Relaxed structures: TaMoB

In TaMoB, every Ta atom was replaced by V or Nb. Each began in the structure of TaMoB, and the atoms and the lattice relaxed within its symmetry.

TaMoB (Cmcm), relaxed in PBEsol (GPAW):
{"group": "Cmcm", "cell": {"a": 3.234, "b": 14.833, "c": 3.147}, "sites": [["B", "4c", 0, 0.4652, 0.75], ["Mo", "4c", 0, 0.2988, 0.75], ["Ta", "4c", 0, 0.0866, 0.75]]}

VMoB (Cmcm), relaxed in PBEsol (GPAW):
{"group": "Cmcm", "cell": {"a": 3.072, "b": 14.359, "c": 3.029}, "sites": [["B", "4c", 0, 0.4664, 0.75], ["Mo", "4c", 0, 0.3023, 0.75], ["V", "4c", 0, 0.0831, 0.75]]}

NbMoB (Cmcm), relaxed in PBEsol (GPAW):
{"group": "Cmcm", "cell": {"a": 3.229, "b": 14.852, "c": 3.15}, "sites": [["B", "4c", 0, 0.466, 0.25], ["Mo", "4c", 0, 0.2988, 0.25], ["Nb", "4c", 0, 0.0865, 0.25]]}

VMoB (Cmcm), held on the lattice of TaMoB, relaxed in r2SCAN (VASP):
{"group": "Cmcm", "cell": {"a": 3.254, "b": 14.925, "c": 3.165}, "sites": [["B", "4c", 0, 0.4666, 0.25], ["Mo", "4c", 0, 0.3017, 0.25], ["V", "4c", 0, 0.082, 0.25]]}

VMoB (Cmcm), held on the lattice of TaMoB, relaxed in PBEsol (GPAW):
{"group": "Cmcm", "cell": {"a": 3.234, "b": 14.833, "c": 3.147}, "sites": [["B", "4c", 0, 0.4664, 0.75], ["Mo", "4c", 0, 0.3014, 0.75], ["V", "4c", 0, 0.0821, 0.75]]}
